Relaxed structures: PbTe

Biaxial strain was applied to PbTe in the (11-20) plane. Positive strain is tensile. The atoms and the rest of the lattice relaxed, so that the only stress is the imposed one.

PbTe (P63/mmc), relaxed in revTPSS (VASP):
{"group": "P6_3/mmc", "cell": {"a": 4.504, "c": 7.893}, "sites": [["Pb", "2a", 0, 0, 0], ["Te", "2c", "1/3", "2/3", 0.25]]}

PbTe (P63/mmc), relaxed in TM (VASP):
{"group": "P6_3/mmc", "cell": {"a": 4.481, "c": 7.89}, "sites": [["Pb", "2a", 0, 0, 0], ["Te", "2c", "1/3", "2/3", 0.25]]}

PbTe (P63/mmc), relaxed in LC-ωPBE+SOC (our DFT code):
{"group": "P6_3/mmc", "cell": {"a": 4.473, "c": 7.847}, "sites": [["Pb", "2a", 0, 0, 0], ["Te", "2c", "1/3", "2/3", 0.25]]}

PbTe (P63/mmc), relaxed in rev-vdW-DF2 (CP2K):
{"group": "P6_3/mmc", "cell": {"a": 4.571, "c": 8.089}, "sites": [["Pb", "2a", 0, 0, 0], ["Te", "2c", "1/3", "2/3", 0.25]]}

PbTe (P63/mmc), -2.4% biaxial strain in the (11-20) plane, relaxed in r2SCAN (our DFT code):
{"group": "Cmcm", "cell": {"a": 4.667, "b": 7.68, "c": 7.739}, "sites": [["Pb", "4a", 0, 0, 0], ["Te", "4c", 0, 0.3408, 0.75]]}

PbTe (P63/mmc), -2.4% biaxial strain in the (11-20) plane, relaxed in PBEsol (VASP):
{"group": "Cmcm", "cell": {"a": 4.611, "b": 7.562, "c": 7.664}, "sites": [["Pb", "4a", 0, 0, 0], ["Te", "4c", 0, 0.3421, 0.75]]}

PbTe (P63/mmc), -2.4% biaxial strain in the (11-20) plane, relaxed in revTPSS (VASP):
{"group": "Cmcm", "cell": {"a": 4.651, "b": 7.614, "c": 7.704}, "sites": [["Pb", "4a", 0, 0, 0], ["Te", "4c", 0, 0.3426, 0.75]]}

PbTe (P63/mmc), -2.4% biaxial strain in the (11-20) plane, relaxed in TM (VASP):
{"group": "Cmcm", "cell": {"a": 4.629, "b": 7.575, "c": 7.701}, "sites": [["Pb", "4a", 0, 0, 0], ["Te", "4c", 0, 0.3427, 0.75]]}

PbTe (P63/mmc), -2.4% biaxial strain in the (11-20) plane, relaxed in LC-ωPBE+SOC (our DFT code):
{"group": "Cmcm", "cell": {"a": 4.599, "b": 7.562, "c": 7.659}, "sites": [["Pb", "4a", 0, 0, 0], ["Te", "4c", 0, 0.3411, 0.75]]}

PbTe (P63/mmc), -2.4% biaxial strain in the (11-20) plane, relaxed in rev-vdW-DF2 (CP2K):
{"group": "Cmcm", "cell": {"a": 4.71, "b": 7.728, "c": 7.896}, "sites": [["Pb", "4a", 0, 0, 0], ["Te", "4c", 0, 0.3417, 0.75]]}

PbTe (P63/mmc), -1.2% biaxial strain in the (11-20) plane, relaxed in r2SCAN (our DFT code):
{"group": "Cmcm", "cell": {"a": 4.604, "b": 7.775, "c": 7.834}, "sites": [["Pb", "4a", 0, 0, 0], ["Te", "4c", 0, 0.3369, 0.75]]}

PbTe (P63/mmc), -1.2% biaxial strain in the (11-20) plane, relaxed in PBEsol (VASP):
{"group": "Cmcm", "cell": {"a": 4.538, "b": 7.655, "c": 7.758}, "sites": [["Pb", "4a", 0, 0, 0], ["Te", "4c", 0, 0.3374, 0.75]]}

PbTe (P63/mmc), -1.2% biaxial strain in the (11-20) plane, relaxed in revTPSS (VASP):
{"group": "Cmcm", "cell": {"a": 4.572, "b": 7.708, "c": 7.798}, "sites": [["Pb", "4a", 0, 0, 0], ["Te", "4c", 0, 0.3375, 0.75]]}

PbTe (P63/mmc), -1.2% biaxial strain in the (11-20) plane, relaxed in TM (VASP):
{"group": "Cmcm", "cell": {"a": 4.551, "b": 7.668, "c": 7.796}, "sites": [["Pb", "4a", 0, 0, 0], ["Te", "4c", 0, 0.3376, 0.75]]}

PbTe (P63/mmc), -1.2% biaxial strain in the (11-20) plane, relaxed in LC-ωPBE+SOC (our DFT code):
{"group": "Cmcm", "cell": {"a": 4.534, "b": 7.655, "c": 7.753}, "sites": [["Pb", "4a", 0, 0, 0], ["Te", "4c", 0, 0.337, 0.75]]}

PbTe (P63/mmc), -1.2% biaxial strain in the (11-20) plane, relaxed in rev-vdW-DF2 (CP2K):
{"group": "Cmcm", "cell": {"a": 4.638, "b": 7.823, "c": 7.993}, "sites": [["Pb", "4a", 0, 0, 0], ["Te", "4c", 0, 0.3372, 0.75]]}

PbTe (P63/mmc), +1.2% biaxial strain in the (11-20) plane, relaxed in r2SCAN (our DFT code):
{"group": "Cmcm", "cell": {"a": 4.488, "b": 7.964, "c": 8.024}, "sites": [["Pb", "4a", 0, 0, 0], ["Te", "4c", 0, 0.3303, 0.25]]}

PbTe (P63/mmc), +1.2% biaxial strain in the (11-20) plane, relaxed in PBEsol (VASP):
{"group": "Cmcm", "cell": {"a": 4.404, "b": 7.841, "c": 7.946}, "sites": [["Pb", "4a", 0, 0, 0], ["Te", "4c", 0, 0.3296, 0.25]]}

PbTe (P63/mmc), +1.2% biaxial strain in the (11-20) plane, relaxed in revTPSS (VASP):
{"group": "Cmcm", "cell": {"a": 4.441, "b": 7.895, "c": 7.988}, "sites": [["Pb", "4a", 0, 0, 0], ["Te", "4c", 0, 0.3297, 0.25]]}

PbTe (P63/mmc), +1.2% biaxial strain in the (11-20) plane, relaxed in TM (VASP):
{"group": "Cmcm", "cell": {"a": 4.416, "b": 7.855, "c": 7.985}, "sites": [["Pb", "4a", 0, 0, 0], ["Te", "4c", 0, 0.3295, 0.25]]}

PbTe (P63/mmc), +1.2% biaxial strain in the (11-20) plane, relaxed in LC-ωPBE+SOC (our DFT code):
{"group": "Cmcm", "cell": {"a": 4.416, "b": 7.84, "c": 7.942}, "sites": [["Pb", "4a", 0, 0, 0], ["Te", "4c", 0, 0.3301, 0.25]]}

PbTe (P63/mmc), +1.2% biaxial strain in the (11-20) plane, relaxed in rev-vdW-DF2 (CP2K):
{"group": "Cmcm", "cell": {"a": 4.512, "b": 8.013, "c": 8.187}, "sites": [["Pb", "4a", 0, 0, 0], ["Te", "4c", 0, 0.33, 0.25]]}

PbTe (P63/mmc), +2.4% biaxial strain in the (11-20) plane, relaxed in r2SCAN (our DFT code):
{"group": "Cmcm", "cell": {"a": 4.437, "b": 8.058, "c": 8.119}, "sites": [["Pb", "4a", 0, 0, 0], ["Te", "4c", 0, 0.3277, 0.25]]}

PbTe (P63/mmc), +2.4% biaxial strain in the (11-20) plane, relaxed in PBEsol (VASP):
{"group": "Cmcm", "cell": {"a": 4.346, "b": 7.934, "c": 8.041}, "sites": [["Pb", "4a", 0, 0, 0], ["Te", "4c", 0, 0.3265, 0.25]]}

PbTe (P63/mmc), +2.4% biaxial strain in the (11-20) plane, relaxed in LDA (GPAW):
{"group": "Cmcm", "cell": {"a": 4.285, "b": 7.824, "c": 7.946}, "sites": [["Pb", "4a", 0, 0, 0], ["Te", "4c", 0, 0.3261, 0.25]]}

PbTe (P63/mmc), +2.4% biaxial strain in the (11-20) plane, relaxed in revTPSS (VASP):
{"group": "Cmcm", "cell": {"a": 4.383, "b": 7.989, "c": 8.083}, "sites": [["Pb", "4a", 0, 0, 0], ["Te", "4c", 0, 0.3265, 0.25]]}

PbTe (P63/mmc), +2.4% biaxial strain in the (11-20) plane, relaxed in TM (VASP):
{"group": "Cmcm", "cell": {"a": 4.357, "b": 7.948, "c": 8.08}, "sites": [["Pb", "4a", 0, 0, 0], ["Te", "4c", 0, 0.3262, 0.25]]}

PbTe (P63/mmc), +2.4% biaxial strain in the (11-20) plane, relaxed in LC-ωPBE+SOC (our DFT code):
{"group": "Cmcm", "cell": {"a": 4.365, "b": 7.933, "c": 8.036}, "sites": [["Pb", "4a", 0, 0, 0], ["Te", "4c", 0, 0.3273, 0.25]]}

PbTe (P63/mmc), +2.4% biaxial strain in the (11-20) plane, relaxed in rev-vdW-DF2 (CP2K):
{"group": "Cmcm", "cell": {"a": 4.458, "b": 8.108, "c": 8.284}, "sites": [["Pb", "4a", 0, 0, 0], ["Te", "4c", 0, 0.3272, 0.25]]}

PbTe (P63/mmc), +2.4% biaxial strain in the (11-20) plane, other dimensions held, relaxed in r2SCAN (our DFT code):
{"group": "Cmcm", "cell": {"a": 4.543, "b": 8.058, "c": 8.119}, "sites": [["Pb", "4a", 0, 0, 0], ["Te", "4c", 0, 0.3306, 0.25]]}

PbTe (P63/mmc), +2.4% biaxial strain in the (11-20) plane, other dimensions held, relaxed in PBEsol (VASP):
{"group": "Cmcm", "cell": {"a": 4.473, "b": 7.934, "c": 8.041}, "sites": [["Pb", "4a", 0, 0, 0], ["Te", "4c", 0, 0.3304, 0.25]]}

PbTe (P63/mmc), +2.4% biaxial strain in the (11-20) plane, other dimensions held, relaxed in revTPSS (VASP):
{"group": "Cmcm", "cell": {"a": 4.504, "b": 7.989, "c": 8.083}, "sites": [["Pb", "4a", 0, 0, 0], ["Te", "4c", 0, 0.3303, 0.25]]}

PbTe (P63/mmc), +2.4% biaxial strain in the (11-20) plane, other dimensions held, relaxed in TM (VASP):
{"group": "Cmcm", "cell": {"a": 4.481, "b": 7.948, "c": 8.08}, "sites": [["Pb", "4a", 0, 0, 0], ["Te", "4c", 0, 0.3302, 0.25]]}

PbTe (P63/mmc), +2.4% biaxial strain in the (11-20) plane, other dimensions held, relaxed in LC-ωPBE+SOC (our DFT code):
{"group": "Cmcm", "cell": {"a": 4.473, "b": 7.933, "c": 8.036}, "sites": [["Pb", "4a", 0, 0, 0], ["Te", "4c", 0, 0.3305, 0.25]]}

PbTe (P63/mmc), +2.4% biaxial strain in the (11-20) plane, other dimensions held, relaxed in rev-vdW-DF2 (CP2K):
{"group": "Cmcm", "cell": {"a": 4.571, "b": 8.108, "c": 8.284}, "sites": [["Pb", "4a", 0, 0, 0], ["Te", "4c", 0, 0.3305, 0.25]]}
